Ta2Pt3S6Se4 (P3m1)

Ta2Pt3S6Se4 was derived from Nb2Pt3S6Se4 (P3m1; itself made from PtS2 by substitution) by replacing Nb by Ta.

How was it computed?
VASP relaxed the cell in r2SCAN+D3(BJ), with PBE PAW potentials (S, Se, Ta_pv, Pt), a 500 eV cutoff, Gaussian smearing of 0.1 eV. A copy was also relaxed with rev-vdW-DF2 (VASP).

Computing times, on virtual CPUs of a shared Intel Xeon server
Method | k-points | One run
r2SCAN+D3(BJ) (VASP) | 11×11×1 | not given
r2SCAN+D3(BJ) (GPAW) | 11×11×1 | 4.9 min on 8 CPUs
rev-vdW-DF2 (VASP) | 11×11×1 | not given
OFR2 (VASP) | 11×11×1 | not given
HSE06+D3(BJ) (VASP) | 6×6×1 | not given
One run is the wall time to compute the 15-atom cell from scratch, at fixed geometry with those k-points, plus any analysis of its bands, orbitals and charges, which differs between methods.

The formation energy's elemental references include the S8 molecule. The density of states is a broadened average over interpolated bands, and can be 20% or more from the value at the Fermi level itself.

Where are the atoms?
data_Ta2Pt3S6Se4
_symmetry_space_group_name_H-M 'P3m1'
_symmetry_Int_Tables_number 156
_cell_length_a 3.533
_cell_length_b 3.533
_cell_length_c 28.19
_cell_angle_alpha 90
_cell_angle_beta 90
_cell_angle_gamma 120
loop_
_atom_site_label
_atom_site_fract_x
_atom_site_fract_y
_atom_site_fract_z
S1 0.3333 0.6667 0.0556
S2 0.6667 0.3333 0.3624
S3 0.6667 0.3333 0.5442
S4 0.3333 0.6667 0.4499
S5 0.3333 0.6667 0.6317
S6 0.6667 0.3333 0.9532
Se1 0.6667 0.3333 0.1607
Se2 0.3333 0.6667 0.2606
Se3 0.6667 0.3333 0.7337
Se4 0.3333 0.6667 0.848
Ta1 0 0 0.0044
Ta2 0 0 0.7908
Pt1 0 0 0.2107
Pt2 0 0 0.4062
Pt3 0 0 0.5878

What does the calculation predict?
Property | Method and value
Formation energy (eV/atom) | r2SCAN+D3(BJ) gives −0.698, rev-vdW-DF2 gives −0.631
Volume per atom (Å³) | r2SCAN+D3(BJ) gives 20.32, rev-vdW-DF2 gives 20.18
Density of states within 0.4 eV of E_F (states/eV per atom) | r2SCAN+D3(BJ) gives 0.27, rev-vdW-DF2 gives 0.31

It has no band gap in r2SCAN+D3(BJ), and the states at the Fermi level are mainly Ta d.